Ti2TaNbNi2Ge10 (I4/mmm)

Ti2TaNbNi2Ge10 was built from TiTaRuAl5 (P4/mmm; itself made from TiTaAl6 by substitution) by replacing 50% of the Ta by Nb in an ordered pattern, then replacing Ru by Ni, then replacing Al by Ge.

PBEsol: plane-wave DFT (our DFT code), gave the structure
HSE06: hybrid DFT (our DFT code), at the PBEsol geometry
SevenNet-l3i5: machine-learned potential, relaxed for itself
r2SCAN: meta-GGA DFT (GPAW), at the PBEsol geometry

Computing times, on virtual CPUs of a shared AMD EPYC server
Method | k-points | One run
PBEsol (our DFT code) | 6×6×6 | 63 s on 1 CPU
r2SCAN (GPAW) | 6×6×6 | not given
TASK (VASP) | 6×6×6 | not given
HSE06 (our DFT code) | 6×6×6 | 41 s on 16 CPUs
SevenNet-l3i5 | n/a | under 1 s on 1 CPU
One run is the wall time to compute the 16-atom cell from scratch, at fixed geometry with those k-points, plus any analysis of its bands, orbitals and charges, which differs between methods.

An atom moved by 0.8 Å as the cell relaxed, so its bonds may not be those that it was built with. A machine-learned potential finds that this structure, once disturbed, distorts and gains at least 98 meV per atom. The properties listed below are for a state with no moment on Ni. HSE06 tends to make a metal's bands too wide and its moments too large, so a GGA is often nearer to measurement. The density of states is a broadened average over interpolated bands, and can be 20% or more from the value at the Fermi level itself.

The crystal is tetragonal, I4/mmm (No. 139), with a = 5.515 Å, c = 16.278 Å. Its sites are Ge 4c (0, 1/2, 0), 16m (0.265, 0.265, 0.1341); Ti 4d (0, 1/2, 1/4); Ni 4e (0, 0, 0.1995); Nb 2a (0, 0, 0); Ta 2b (0, 0, 1/2).

Property | Method and value
Formation energy (eV/atom) | PBEsol gives −0.128, SevenNet-l3i5 gives −0.119
Volume per atom (Å³) | PBEsol gives 15.47, SevenNet-l3i5 gives 16.45
Density of states within 0.4 eV of E_F (states/eV per atom) | PBEsol gives 0.50, HSE06 gives 0.32, r2SCAN gives 0.45
Highest phonon at Γ (cm⁻¹) | PBEsol gives 301, SevenNet-l3i5 gives 284

It has no band gap in PBEsol. It has none in HSE06 either.

At 0 K, PBEsol finds it unstable, with imaginary vibration at the zone centre (down to 90i cm⁻¹).